Orthorhombic ScBi2AlO6 from first principles

ScBi2AlO6 was derived from ScGa2AlO6 (Cm; itself made from Ga2O3 by substitution) by replacing Ga by Bi.

The geometry is from PBE (VASP, 520 eV cutoff) under symmetry constraints. Single-point runs followed with the hybrid HSE06 (VASP). Values from the machine-learned potential MACE-MPA-0 follow a separate relaxation.

Computing times, on virtual CPUs of a shared server
Method | k-points | One run
PBE (VASP) | 8×8×4 | 2.6 min on 1 CPU
r2SCAN (VASP) | 8×8×4 | 5.5 min on 1 CPU
HSE06 (VASP) | 4×4×2 | 5.9 min on 6 CPUs
MACE-MPA-0 | n/a | under 1 s on 1 CPU
One run is the wall time to compute the 10-atom cell from scratch, at fixed geometry with those k-points, plus any analysis of its bands, orbitals and charges, which differs between methods.

The cell's proportions changed by 35% as it relaxed. A machine-learned potential finds that this structure, once disturbed, distorts and gains at least 9 meV per atom. Spin-orbit coupling is left out of the properties listed below, though the crystal holds Bi.

{"space_group": "Imm2 (No. 44)", "abc_angstrom": [3.255, 11.598, 6.958], "angles": [90, 90, 90], "sites": [["O", "4d", 0, 0.1578, 0.6639], ["O", "4d", 0, 0.1245, 0.1562], ["O", "2b", 0, 0.5, 0.3495], ["O", "2b", 0.5, 0, 0.4749], ["Al", "2a", 0, 0, 0.6305], ["Sc", "2b", 0.5, 0, 0.1818], ["Bi", "4d", 0, 0.2911, 0.3615]]}

At 0 K, MACE-MPA-0 finds it unstable, with imaginary vibration at the zone centre (down to 64i cm⁻¹).

Band gap (eV): PBE gives 1.71, HSE06 gives 2.66
Formation energy (eV/atom): PBE gives −2.109, MACE-MPA-0 gives −2.262
Volume per atom (Å³): PBE gives 13.13, MACE-MPA-0 gives 13.17
Harmonic-mean electron mass (m_e): PBE gives 0.668
Harmonic-mean hole mass (m_e): PBE gives 1.29

In PBE the gap is indirect; the valence edge is mainly O p; the conduction edge is mainly Bi p and O p.